Relaxed structures: In5Al3P2As6

In In5Al3P2As6, one P atom in 4 (next to 2 Al and 2 In) was replaced by C, Ge or Te. All runs used one cell of 32 atoms, in which the atoms and the lattice relaxed.

In5Al3P2As6 (Cm), relaxed in r2SCAN:
{"group": "Cm", "cell": {"a": 27.332, "b": 4.161, "c": 7.212, "beta": 95.05}, "sites": [["Al", "2a", 0.2214, 0.5, 0.9034], ["Al", "2a", 0.3447, 0, 0.7803], ["Al", "2a", 0.47, 0, 0.1602], ["As", "2a", 0.1242, 0, 0.3785], ["As", "2a", 0.1308, 0.5, 0.87], ["As", "2a", 0.2497, 0.5, 0.2353], ["As", "2a", 0.2539, 0, 0.7683], ["As", "2a", 0.3799, 0, 0.1103], ["As", "2a", 0.4984, 0.5, 0.0107], ["In", "2a", 0.0884, 0.5, 0.5308], ["In", "2a", 0.0952, 0, 0.0279], ["In", "2a", 0.2201, 0, 0.4136], ["In", "2a", 0.3458, 0.5, 0.2819], ["In", "2a", 0.4638, 0.5, 0.6537], ["P", "2a", 0.3695, 0.5, 0.6373], ["P", "2a", 0.4943, 0, 0.4875]]}

In5Al3P2As6 (Cm), relaxed in PBEsol:
{"group": "Cm", "cell": {"a": 27.24, "b": 4.152, "c": 7.187, "beta": 95.02}, "sites": [["Al", "2a", 0.2214, 0.5, 0.9028], ["Al", "2a", 0.345, 0, 0.7795], ["Al", "2a", 0.4702, 0, 0.161], ["As", "2a", 0.1241, 0, 0.3788], ["As", "2a", 0.1307, 0.5, 0.8696], ["As", "2a", 0.2496, 0.5, 0.2358], ["As", "2a", 0.254, 0, 0.7681], ["As", "2a", 0.3799, 0, 0.1106], ["As", "2a", 0.4984, 0.5, 0.0105], ["In", "2a", 0.0881, 0.5, 0.5307], ["In", "2a", 0.0952, 0, 0.0278], ["In", "2a", 0.2201, 0, 0.414], ["In", "2a", 0.3458, 0.5, 0.2817], ["In", "2a", 0.4638, 0.5, 0.6539], ["P", "2a", 0.3696, 0.5, 0.6365], ["P", "2a", 0.4943, 0, 0.4889]]}

In5Al3P2As6 (Cm), relaxed in r2SCAN+D3(BJ):
{"group": "Cm", "cell": {"a": 27.206, "b": 4.141, "c": 7.177, "beta": 95.04}, "sites": [["Al", "2a", 0.2214, 0.5, 0.9033], ["Al", "2a", 0.3448, 0, 0.7801], ["Al", "2a", 0.4701, 0, 0.1601], ["As", "2a", 0.1242, 0, 0.3786], ["As", "2a", 0.1309, 0.5, 0.8697], ["As", "2a", 0.2497, 0.5, 0.2353], ["As", "2a", 0.2539, 0, 0.7687], ["As", "2a", 0.38, 0, 0.11], ["As", "2a", 0.4984, 0.5, 0.0107], ["In", "2a", 0.0882, 0.5, 0.5308], ["In", "2a", 0.0952, 0, 0.0278], ["In", "2a", 0.2202, 0, 0.4141], ["In", "2a", 0.3459, 0.5, 0.2817], ["In", "2a", 0.4638, 0.5, 0.654], ["P", "2a", 0.3694, 0.5, 0.6372], ["P", "2a", 0.4942, 0, 0.4877]]}

C substituting for P (next to 2 Al and 2 In) in In5Al3P2As6 (Cm), 1 in 4, relaxed in r2SCAN:
32
Lattice="0.6387 -4.0641 -7.1413 -0.6386 -4.0634 7.1408 -13.644 2.0322 0.0079" pbc="T T T"
In -12.189 -2.029 -4.646
P -9.65 -2.031 -4.574
In -2.005 -2.011 -3.826
P -13.108 -4.114 -3.498
In -5.71 -4.075 -2.953
As -3.113 -4.068 -2.698
In -9.303 -2.033 -2.048
As -6.764 -6.088 -1.676
As -6.697 -2.04 -1.649
Al -12.679 -4.058 -1.159
Al -12.693 -0.005 -1.163
As -10.275 -4.104 -0.746
As -10.282 0.039 -0.75
In -2.522 -4.08 -0.177
In -2.547 0.017 -0.184
As -13.553 -2.036 -0.036
Al -6.241 -6.095 0.714
Al -6.116 -2.033 0.725
As -3.75 -6.091 0.936
As -3.662 -2.036 0.944
As -7.175 -4.028 1.696
Al -9.673 -3.781 1.716
Al -9.673 -0.282 1.716
As -7.168 -0.035 1.701
In -12.557 -2.034 2.456
C -10.318 -2.032 2.548
In -2.616 -2.054 3.335
P -13.768 -4.012 3.635
In -6.392 -4.054 4.188
As -3.806 -4.061 4.449
In -9.963 -2.03 4.793
As -14.223 -2.026 7.085

C substituting for P (next to 2 Al and 2 In) in In5Al3P2As6 (Cm), 1 in 4, relaxed in PBEsol:
32
Lattice="0.6355 -4.0519 -7.1165 -0.6352 -4.0509 7.1159 -13.5971 2.0262 0.0059" pbc="T T T"
In -12.139 -2.022 -4.635
P -9.608 -2.025 -4.563
In -1.991 -2.005 -3.814
P -13.057 -4.102 -3.498
In -5.689 -4.061 -2.948
As -3.1 -4.055 -2.69
In -9.28 -2.027 -2.041
As -6.742 -6.069 -1.677
As -6.678 -2.034 -1.648
Al -12.632 -4.044 -1.162
Al -12.649 -0.006 -1.167
As -10.231 -4.099 -0.742
As -10.24 0.047 -0.747
In -2.512 -4.069 -0.175
In -2.535 0.019 -0.183
As -13.506 -2.03 -0.033
Al -6.224 -6.077 0.713
Al -6.094 -2.026 0.723
As -3.738 -6.073 0.936
As -3.644 -2.029 0.944
As -7.161 -4.015 1.688
Al -9.653 -3.767 1.717
Al -9.653 -0.283 1.717
As -7.155 -0.036 1.695
In -12.517 -2.028 2.446
C -10.294 -2.025 2.552
In -2.597 -2.049 3.324
P -13.715 -3.999 3.61
In -6.37 -4.043 4.168
As -3.791 -4.049 4.432
In -9.931 -2.024 4.777
As -14.17 -2.019 7.059

C substituting for P (next to 2 Al and 2 In) in In5Al3P2As6 (Cm), 1 in 4, relaxed in r2SCAN+D3(BJ):
32
Lattice="0.6352 -4.0437 -7.1073 -0.635 -4.0429 7.1068 -13.5842 2.0219 0.0065" pbc="T T T"
In -12.132 -2.018 -4.628
P -9.602 -2.021 -4.556
In -1.992 -2 -3.809
P -13.047 -4.095 -3.484
In -5.684 -4.054 -2.943
As -3.099 -4.047 -2.685
In -9.265 -2.023 -2.037
As -6.736 -6.057 -1.668
As -6.669 -2.03 -1.641
Al -12.623 -4.037 -1.154
Al -12.638 -0.005 -1.158
As -10.228 -4.087 -0.741
As -10.236 0.043 -0.745
In -2.511 -4.06 -0.174
In -2.537 0.018 -0.182
As -13.496 -2.026 -0.036
Al -6.216 -6.064 0.711
Al -6.09 -2.022 0.722
As -3.739 -6.061 0.934
As -3.648 -2.025 0.941
As -7.147 -4.008 1.685
Al -9.632 -3.763 1.707
Al -9.631 -0.278 1.707
As -7.14 -0.035 1.69
In -12.5 -2.024 2.44
C -10.271 -2.021 2.536
In -2.599 -2.044 3.318
P -13.705 -3.99 3.615
In -6.364 -4.033 4.165
As -3.79 -4.041 4.427
In -9.921 -2.02 4.77
As -14.162 -2.016 7.05

Ge substituting for P (next to 2 Al and 2 In) in In5Al3P2As6 (Cm), 1 in 4, relaxed in r2SCAN:
32
Lattice="0.6382 -4.1767 -7.1757 -0.637 -4.179 7.1772 -13.7419 2.0908 -0.0033" pbc="T T T"
In -12.342 -2.087 -4.673
P -9.76 -2.087 -4.573
In -2.092 -2.098 -3.791
P -13.315 -4.169 -3.493
P -13.305 -0.003 -3.491
In -5.819 -4.181 -2.972
As -3.221 -4.174 -2.722
In -9.335 -2.086 -2.019
As -6.722 -6.27 -1.674
As -6.73 -2.084 -1.693
Al -12.826 -4.166 -1.146
Al -12.82 -0.007 -1.145
As -10.376 -4.183 -0.797
As -10.375 0.008 -0.797
In -2.583 -4.167 -0.212
In -2.569 -0.01 -0.197
As -13.708 -2.084 -0.069
Al -6.079 -6.267 0.696
Al -6.147 -2.088 0.69
As -3.635 -6.266 0.928
As -3.683 -2.088 0.929
Al -9.578 -4.242 1.575
As -7.088 -4.201 1.647
As -7.095 0.024 1.641
Al -9.582 0.066 1.572
In -12.963 -2.086 2.514
Ge -10.375 -2.087 2.53
In -2.744 -2.079 3.379
In -6.427 -4.175 4.208
As -3.821 -4.181 4.463
In -9.968 -2.091 5.134
As -14.315 -2.091 7.104

Ge substituting for P (next to 2 Al and 2 In) in In5Al3P2As6 (Cm), 1 in 4, relaxed in PBEsol:
32
Lattice="0.6333 -4.1661 -7.1499 -0.6318 -4.1688 7.1516 -13.6976 2.0862 -0.0091" pbc="T T T"
In -12.303 -2.081 -4.662
P -9.737 -2.081 -4.55
In -2.077 -2.094 -3.774
P -13.269 -4.159 -3.496
P -13.258 0 -3.494
In -5.809 -4.173 -2.968
As -3.217 -4.163 -2.716
In -9.309 -2.081 -2.01
As -6.704 -6.255 -1.67
As -6.709 -2.079 -1.695
Al -12.788 -4.153 -1.152
Al -12.781 -0.008 -1.151
As -10.343 -4.175 -0.798
As -10.34 0.011 -0.799
In -2.573 -4.154 -0.215
In -2.557 -0.012 -0.198
As -13.664 -2.077 -0.069
Al -6.05 -6.252 0.696
Al -6.129 -2.083 0.689
As -3.61 -6.25 0.927
As -3.667 -2.083 0.928
Al -9.555 -4.234 1.569
As -7.068 -4.193 1.637
As -7.077 0.026 1.629
Al -9.561 0.069 1.566
In -12.914 -2.079 2.499
Ge -10.333 -2.082 2.522
In -2.726 -2.073 3.369
In -6.408 -4.162 4.188
As -3.808 -4.17 4.443
In -9.938 -2.085 5.109
As -14.264 -2.085 7.074

Ge substituting for P (next to 2 Al and 2 In) in In5Al3P2As6 (Cm), 1 in 4, relaxed in r2SCAN+D3(BJ):
32
Lattice="0.6346 -4.1578 -7.1433 -0.6338 -4.1588 7.1439 -13.6749 2.0805 -0.0037" pbc="T T T"
In -12.28 -2.078 -4.654
P -9.711 -2.078 -4.551
In -2.079 -2.088 -3.774
P -13.247 -4.151 -3.479
P -13.237 -0.003 -3.476
In -5.794 -4.162 -2.962
As -3.206 -4.154 -2.71
In -9.292 -2.077 -2.009
As -6.689 -6.241 -1.667
As -6.697 -2.075 -1.686
Al -12.765 -4.148 -1.141
Al -12.759 -0.008 -1.139
As -10.327 -4.164 -0.792
As -10.325 0.008 -0.792
In -2.573 -4.146 -0.212
In -2.558 -0.011 -0.195
As -13.642 -2.075 -0.069
Al -6.049 -6.238 0.693
Al -6.118 -2.079 0.688
As -3.617 -6.237 0.924
As -3.667 -2.079 0.927
Al -9.532 -4.222 1.567
As -7.054 -4.182 1.636
As -7.062 0.024 1.63
Al -9.537 0.066 1.565
In -12.898 -2.076 2.5
Ge -10.32 -2.078 2.518
In -2.727 -2.069 3.363
In -6.397 -4.155 4.185
As -3.802 -4.161 4.442
In -9.921 -2.08 5.109
As -14.245 -2.081 7.072

Te substituting for P (next to 2 Al and 2 In) in In5Al3P2As6 (Cm), 1 in 4, relaxed in r2SCAN:
32
Lattice="0.6542 -4.2141 -7.2925 -0.6534 -4.212 7.2913 -13.703 2.1078 0.0318" pbc="T T T"
In -12.31 -2.106 -4.755
P -9.71 -2.107 -4.623
In -2.1 -2.127 -3.84
P -13.259 -4.169 -3.492
P -13.246 -0.042 -3.487
In -5.801 -4.198 -3.008
As -3.198 -4.212 -2.751
In -9.28 -2.104 -2.037
As -6.617 -6.324 -1.685
As -6.681 -2.1 -1.698
Al -12.808 -4.225 -1.137
Al -12.8 0.015 -1.133
As -10.356 -4.186 -0.782
As -10.354 -0.027 -0.777
In -2.611 -4.204 -0.222
In -2.6 -0.008 -0.216
As -13.663 -2.103 -0.087
Al -6.042 -6.319 0.708
Al -6.118 -2.105 0.696
As -3.598 -6.321 0.961
As -3.655 -2.104 0.954
Al -9.492 -4.416 1.507
Al -9.493 0.204 1.51
As -7.04 -4.234 1.681
As -7.043 0.022 1.682
In -13.263 -2.104 2.55
Te -10.358 -2.106 2.689
In -2.772 -2.086 3.439
In -6.417 -4.225 4.281
As -3.804 -4.214 4.534
In -9.876 -2.107 5.534
As -14.307 -2.107 7.238

Te substituting for P (next to 2 Al and 2 In) in In5Al3P2As6 (Cm), 1 in 4, relaxed in PBEsol:
32
Lattice="0.6482 -4.2039 -7.2624 -0.6474 -4.203 7.262 -13.6555 2.103 0.0244" pbc="T T T"
In -12.271 -2.102 -4.744
P -9.69 -2.101 -4.593
In -2.087 -2.122 -3.823
P -13.212 -4.16 -3.498
P -13.198 -0.041 -3.493
In -5.782 -4.189 -3.004
As -3.186 -4.203 -2.742
In -9.245 -2.099 -2.029
As -6.589 -6.31 -1.686
As -6.653 -2.095 -1.7
Al -12.775 -4.217 -1.145
Al -12.766 0.016 -1.141
As -10.326 -4.171 -0.788
As -10.324 -0.032 -0.784
In -2.604 -4.194 -0.22
In -2.596 -0.008 -0.215
As -13.617 -2.098 -0.092
Al -6.019 -6.304 0.707
Al -6.098 -2.101 0.694
As -3.579 -6.306 0.96
As -3.64 -2.1 0.952
Al -9.466 -4.409 1.5
Al -9.466 0.208 1.503
As -7.016 -4.224 1.672
As -7.018 0.022 1.671
In -13.201 -2.1 2.531
Te -10.315 -2.101 2.682
In -2.754 -2.082 3.424
In -6.391 -4.216 4.256
As -3.786 -4.205 4.512
In -9.837 -2.103 5.517
As -14.26 -2.103 7.204

Te substituting for P (next to 2 Al and 2 In) in In5Al3P2As6 (Cm), 1 in 4, relaxed in r2SCAN+D3(BJ):
32
Lattice="0.6504 -4.194 -7.2576 -0.6495 -4.1914 7.2561 -13.6353 2.0977 0.0305" pbc="T T T"
In -12.248 -2.096 -4.736
P -9.662 -2.096 -4.599
In -2.084 -2.118 -3.82
P -13.189 -4.148 -3.478
P -13.175 -0.042 -3.472
In -5.776 -4.177 -2.998
As -3.184 -4.192 -2.739
In -9.235 -2.094 -2.029
As -6.582 -6.294 -1.678
As -6.647 -2.089 -1.69
Al -12.748 -4.205 -1.132
Al -12.74 0.015 -1.128
As -10.308 -4.163 -0.778
As -10.306 -0.029 -0.773
In -2.6 -4.183 -0.221
In -2.589 -0.008 -0.215
As -13.596 -2.092 -0.089
Al -6.012 -6.288 0.706
Al -6.088 -2.095 0.693
As -3.58 -6.29 0.959
As -3.638 -2.094 0.951
Al -9.447 -4.393 1.499
Al -9.447 0.202 1.503
As -7.006 -4.213 1.67
As -7.009 0.022 1.67
In -13.196 -2.094 2.534
Te -10.305 -2.096 2.678
In -2.753 -2.075 3.422
In -6.385 -4.205 4.256
As -3.784 -4.194 4.51
In -9.827 -2.096 5.51
As -14.237 -2.097 7.202
